Relaxed structures: TaWMoN3

One point defect at a time was put into TaWMoN3: W vacancy; Mo-on-W antisite. The perfect cell has 24 atoms. Its lattice was held, and the atoms relaxed.

A neutral W vacancy in TaWMoN3 (P3m1), 24-atom cell, relaxed in PBEsol (VASP):
{"group": "P3m1", "cell": {"a": 5.76, "c": 8.552}, "sites": [["Mo", "1c", "2/3", "1/3", 0.4901], ["Mo", "3d", 0.1695, 0.339, 0.4981], ["N", "1a", 0, 0, 0.01], ["N", "1a", 0, 0, 0.3229], ["N", "1a", 0, 0, 0.6586], ["N", "3d", 0.0032, 0.5016, 0.3378], ["N", "3d", 0.0087, 0.5044, 0.9999], ["N", "3d", 0.5003, 0.0006, 0.6649], ["Ta", "1c", "2/3", "1/3", 0.8433], ["Ta", "3d", 0.169, 0.338, 0.8329], ["W", "3d", 0.167, 0.3341, 0.1684]]}

A neutral Mo-on-W antisite in TaWMoN3 (P3m1), 24-atom cell, relaxed in PBEsol (VASP):
{"group": "P3m1", "cell": {"a": 5.76, "c": 8.552}, "sites": [["Mo", "1c", "2/3", "1/3", 0.169], ["Mo", "1c", "2/3", "1/3", 0.4973], ["Mo", "3d", 0.1685, 0.337, 0.4986], ["N", "1a", 0, 0, 0.0042], ["N", "1a", 0, 0, 0.3276], ["N", "1a", 0, 0, 0.6653], ["N", "3d", 0.0024, 0.5012, 0.3314], ["N", "3d", 0.0029, 0.5015, 0.0024], ["N", "3d", 0.5005, 0.001, 0.6671], ["Ta", "1c", "2/3", "1/3", 0.8339], ["Ta", "3d", 0.1668, 0.3336, 0.8323], ["W", "3d", 0.1668, 0.3335, 0.1692]]}
